Relaxed structures: ScCrC2

In ScCrC2, every Cr atom was replaced by Mo, W or Re. Each began in the structure of ScCrC2, and the atoms and the lattice relaxed within its symmetry.

ScCrC2 (P63/mmc), relaxed in BLYP (SIESTA):
{"group": "P6_3/mmc", "cell": {"a": 3.293, "c": 9.141}, "sites": [["C", "4f", "1/3", "2/3", 0.6645], ["Cr", "2c", "1/3", "2/3", 0.25], ["Sc", "2a", 0, 0, 0]]}

ScMoC2 (P63/mmc), relaxed in BLYP (SIESTA):
{"group": "P6_3/mmc", "cell": {"a": 3.172, "c": 10.653}, "sites": [["C", "4f", "1/3", "2/3", 0.6341], ["Mo", "2c", "1/3", "2/3", 0.25], ["Sc", "2a", 0, 0, 0]]}

ScWC2 (P63/mmc), relaxed in BLYP (SIESTA):
{"group": "P6_3/mmc", "cell": {"a": 3.156, "c": 10.751}, "sites": [["C", "4f", "1/3", "2/3", 0.6333], ["Sc", "2a", 0, 0, 0], ["W", "2c", "1/3", "2/3", 0.25]]}

ScReC2 (P63/mmc), relaxed in BLYP (SIESTA):
{"group": "P6_3/mmc", "cell": {"a": 3.085, "c": 10.894}, "sites": [["C", "4f", "1/3", "2/3", 0.6337], ["Re", "2c", "1/3", "2/3", 0.25], ["Sc", "2a", 0, 0, 0]]}

ScMoC2 (P63/mmc), held on the lattice of ScCrC2, relaxed in PBEsol (VASP):
{"group": "P6_3/mmc", "cell": {"a": 3.217, "c": 8.964}, "sites": [["C", "4f", "1/3", "2/3", 0.6407], ["Mo", "2c", "1/3", "2/3", 0.25], ["Sc", "2a", 0, 0, 0]]}

ScMoC2 (P63/mmc), held on the lattice of ScCrC2, relaxed in BLYP (SIESTA):
{"group": "P6_3/mmc", "cell": {"a": 3.293, "c": 9.141}, "sites": [["C", "4f", "1/3", "2/3", 0.6383], ["Mo", "2c", "1/3", "2/3", 0.25], ["Sc", "2a", 0, 0, 0]]}
